Ti2VMoC4 (P2/m)

Ti2VMoC4 was derived from Ti2WMoC4 (P2/m; itself made from WTiC2 by substitution) by replacing W by V.

Our DFT code relaxed the cell in r2SCAN, with our DFT code's soft PAW datasets, plane waves to 500 eV, Gaussian smearing of 0.1 eV. A copy was also relaxed with PBEsol (our DFT code).

Computing times, on virtual CPUs of a shared AMD EPYC server
Method | k-points | One run
r2SCAN (our DFT code) | 8×12×7 | 74 s on 1 CPU
PBEsol (our DFT code) | 8×12×7 | 47 s on 1 CPU
r2SCAN-L (VASP) | 8×12×7 | not given
LAK (VASP) | 8×12×7 | not given
HSE06 (our DFT code) | 7×10×6 | 51 s on 4 CPUs
One run is the wall time to compute the 8-atom cell from scratch, at fixed geometry with those k-points, plus any analysis of its bands, orbitals and charges, which differs between methods.

The formation energy's elemental references include diamond-cubic C. The resistivity is only the part that phonons cause in a perfect, ordered crystal, by the Boltzmann equation with harmonic phonons and no thermal expansion. In tests, half of 74 compounds measured 1.1 to 2 times r2SCAN's value, or 1.2 to 2.1 times PBEsol's, in part from their defects. A quarter measured more, carbides often several times as much, and a few about a third less than was computed. The mean over directions is the inverse of the mean conductivity, and is near a polycrystal's value.

{"space_group": "P2/m (No. 10)", "abc_angstrom": [5.232, 3.022, 5.271], "angles": [90, 109.27, 90], "sites": [["C", "2m", 0.2456, 0, 0.7514], ["C", "2n", 0.2435, 0.5, 0.2449], ["Ti", "1g", 0.5, 0, 0.5], ["Ti", "1f", 0, 0.5, 0.5], ["Mo", "1e", 0.5, 0.5, 0], ["V", "1a", 0, 0, 0]]}

Method | Formation energy (eV/atom) | Volume per atom (Å³) | Resistivity from phonons at 300 K (mean over directions), in μΩ cm | Bulk modulus (GPa)
r2SCAN | −0.704 | 9.84 | 37.2 | n/a
PBEsol | −0.641 | 9.63 | 29.1 | 308

It has no band gap in r2SCAN, and the states at the Fermi level are mainly V d, Mo d and Ti d. It has none in HSE06 either.

At 0 K, r2SCAN finds no imaginary vibration in a supercell of 128 atoms.